Relaxed structures: Ag

A uniaxial stress strained pure Ag along [1-100]. Positive strain is tensile. The atoms and the rest of the lattice relaxed, so that the only stress is the imposed one.

Ag (P63/mmc), -0.75% uniaxial strain along [1-100], relaxed in PBEsol (VASP):
{"group": "Cmcm", "cell": {"a": 2.881, "b": 4.937, "c": 9.35}, "sites": [["Ag", "4a", 0, 0, 0], ["Ag", "4c", 0, 0.3363, 0.75]]}

Ag (P63/mmc), +0.75% uniaxial strain along [1-100], relaxed in PBEsol (VASP):
{"group": "Cmcm", "cell": {"a": 2.862, "b": 5.011, "c": 9.318}, "sites": [["Ag", "4a", 0, 0, 0], ["Ag", "4c", 0, 0.3306, 0.25]]}

Ag (P63/mmc), +1.5% uniaxial strain along [1-100], relaxed in PBEsol (VASP):
{"group": "Cmcm", "cell": {"a": 2.853, "b": 5.049, "c": 9.303}, "sites": [["Ag", "4a", 0, 0, 0], ["Ag", "4c", 0, 0.3281, 0.25]]}

Ag (P63/mmc), +1.5% uniaxial strain along [1-100], other dimensions held, relaxed in PBEsol (VASP):
{"group": "Cmcm", "cell": {"a": 2.872, "b": 5.049, "c": 9.335}, "sites": [["Ag", "4a", 0, 0, 0], ["Ag", "4c", 0, 0.3297, 0.25]]}
